Relaxed structures: Cu3TaS4

In Cu3TaS4, one S atom in 16 was replaced by P, Sb or I. All runs used one cell of 32 atoms, in which the atoms and the lattice relaxed.

P substituting for S in Cu3TaS4 (P-43m), 1 in 16, relaxed in PBEsol (Quantum ESPRESSO):
{"group": "R3m", "cell": {"a": 15.33, "c": 9.385}, "sites": [["Cu", "9b", 0.0821, 0.1643, 0.6704], ["Cu", "9b", 0.1661, 0.083, 0.3318], ["Cu", "18c", 0.0004, 0.2501, 0.0001], ["P", "3a", 0, 0, 0.7504], ["S", "9b", 0.0821, 0.1643, 0.4173], ["S", "9b", 0.1671, 0.3341, 0.0783], ["S", "9b", 0.1693, 0.0846, 0.0835], ["S", "18c", 0.0034, 0.2517, 0.7514], ["Ta", "3a", 0, 0, 0.499], ["Ta", "9b", 0.167, 0.334, 0.8328]]}

I substituting for S in Cu3TaS4 (P-43m), 1 in 16, spin-polarized, relaxed in PBEsol (Quantum ESPRESSO) (doubtful):
{"group": "R3m", "cell": {"a": 15.434, "c": 9.393}, "sites": [["Cu", "9b", 0.0902, 0.1803, 0.6524], ["Cu", "9b", 0.1659, 0.083, 0.3343], ["Cu", "18c", 0.0008, 0.2489, 0.9999], ["I", "3a", 0, 0, 0.7922], ["S", "9b", 0.0002, 0.5001, 0.7464], ["S", "9b", 0.0808, 0.1617, 0.4142], ["S", "9b", 0.1688, 0.0844, 0.0854], ["S", "18c", 0.0051, 0.2548, 0.7504], ["Ta", "3a", 0, 0, 0.5051], ["Ta", "9b", 0.1676, 0.3353, 0.8342]]}

I substituting for S in Cu3TaS4 (P-43m), 1 in 16, spin-polarized, relaxed in r2SCAN (VASP):
{"group": "R3m", "cell": {"a": 15.659, "c": 9.525}, "sites": [["Cu", "9b", 0.0915, 0.183, 0.1495], ["Cu", "9b", 0.1661, 0.083, 0.835], ["Cu", "18c", 0.0009, 0.2487, 0.5003], ["I", "3a", 0, 0, 0.2909], ["S", "9b", 0.0005, 0.5002, 0.2432], ["S", "9b", 0.0798, 0.1596, 0.9147], ["S", "9b", 0.1711, 0.0856, 0.5875], ["S", "18c", 0.0076, 0.2561, 0.2513], ["Ta", "3a", 0, 0, 0.0062], ["Ta", "9b", 0.1676, 0.3352, 0.3345]]}
